Pb4Cd3SeTe6 (C2/m)

The starting structure is that of PbTe (Fm-3m), with 1/7 of the Te replaced by Se and 3/7 of the Pb replaced by Cd in one ordered arrangement.

We optimised the atoms and lattice with plane-wave PBEsol in our DFT code, keeping the symmetry. For comparison we relaxed it with the machine-learned potential SevenNet-0.

Computing times, on virtual CPUs of a shared AMD EPYC server
Method | k-points | One run
PBEsol (our DFT code) | 6×4×2 | 1.8 min on 1 CPU
r2SCAN (VASP) | 6×4×2 | not given
TASK (GPAW) | 6×4×2 | not given
HSE06 (VASP) | 3×2×1 | not given
SevenNet-0 | n/a | under 1 s on 1 CPU
One run is the wall time to compute the 14-atom cell from scratch, at fixed geometry with those k-points, plus any analysis of its bands, orbitals and charges, which differs between methods. Semilocal runs correct the energies, forces and stresses of HSE06 (VASP) for a coarse k-mesh, and a single run's time leaves them out.

data_Pb4Cd3SeTe6
_symmetry_space_group_name_H-M 'C2/m'
_symmetry_Int_Tables_number 12
_cell_length_a 14.514
_cell_length_b 4.406
_cell_length_c 13.11
_cell_angle_alpha 90
_cell_angle_beta 95.25
_cell_angle_gamma 90
loop_
_atom_site_label
_atom_site_fract_x
_atom_site_fract_y
_atom_site_fract_z
Se1 0 0.5 0.5
Cd1 0.2763 0 0.1354
Cd2 0 0 0
Te1 0.2172 0 0.3494
Te2 0.0833 0 0.8044
Te3 0.644 0 0.0664
Pb1 0.563 0 0.2838
Pb2 0.1366 0 0.568

Cd has 6 Te at 2.93 to 3.11 Å.

Formation energy (eV/atom): PBEsol gives −0.345, SevenNet-0 gives −0.408
Bulk modulus (GPa): PBEsol gives 50
Shear modulus (GPa): PBEsol gives 22

At 0 K, PBEsol finds no imaginary vibration at the zone centre, though SevenNet-0 finds a vibration that is very soft or unstable.